Crystal record: Ta3Fe2Cu (P4/mmm)

Ta3Fe2Cu was built from Hf3Fe2Cu (P4/mmm) by replacing Hf by Ta.

We optimised the atoms and lattice with plane-wave PBEsol in GPAW, keeping the symmetry. We then ran MS-PBEl (VASP) on the result. For comparison we relaxed it with the machine-learned potential MACE-MPA-0 and r2SCAN (VASP).

Computing times, on virtual CPUs of a shared Intel Xeon server
Method | k-points | One run
PBEsol (GPAW) | 13×13×4 | 2.5 min on 8 CPUs
MS-PBEl (VASP) | 13×13×4 | not given
r2SCAN (VASP) | 13×13×4 | not given
MACE-MPA-0 | n/a | under 1 s on 1 CPU
PBEsol+DMFT (w2dynamics) | 14×14×4 | not given
One run is the wall time to compute the 6-atom cell from scratch, at fixed geometry with those k-points, plus any analysis of its bands, orbitals and charges, which differs between methods. DMFT's k-points and times are for primitive cells, which can have fewer atoms, and one run covers its bands and all the iterations of its loop.

MS-PBEl is a meta-GGA “made simple”, meant for molecules on metals. The density of states is a broadened average over interpolated bands, and can be 20% or more from the value at the Fermi level itself. Bulk Ta3Fe2Cu was computed with parallel spins. At its relaxed geometry under PBEsol, one antiparallel start ends about 65 meV per magnetic atom higher, and no other order was tried.

The crystal is tetragonal (P4/mmm). Its primitive cell in POSCAR format:
Ta3Fe2Cu
1.0
3.0593 0 0
0 3.0593 0
0 0 9.1207
Fe Cu Ta
2 1 3
Direct
0.5 0.5 0.1643
0.5 0.5 0.8357
0.5 0.5 0.5
0 0 0
0 0 0.3271
0 0 0.6729

Property | Method and value
Formation energy (eV/atom) | PBEsol gives −0.048, MACE-MPA-0 gives −0.021, r2SCAN gives 0.040
Spin moment per atom (μB) | PBEsol gives 0.29, MS-PBEl gives 0.35, r2SCAN gives 0.36
Volume per atom (Å³) | PBEsol gives 14.23, MACE-MPA-0 gives 14.55, r2SCAN gives 14.58
Bulk modulus (GPa) | MACE-MPA-0 gives 172
Density of states at E_F (states/eV per atom) | PBEsol gives 0.78, MS-PBEl gives 0.71, r2SCAN gives 0.72

It has no band gap in PBEsol, and the states at the Fermi level are mainly Fe d and Ta d. Dynamical mean-field theory (PBEsol+DMFT in w2dynamics; U = 6.6 eV and J = 0.82 eV on Fe d) describes the paramagnet at 600 K. Such results depend on U and J. The paramagnet is a metal whose quasiparticles are damped, so its mass enhancement is rough. It has a mass enhancement of 2.0 and unscreened d moments of up to 0.8 μB.

At 0 K, MACE-MPA-0 finds it unstable, with imaginary vibration in a supercell of 24 atoms (down to 35i cm⁻¹).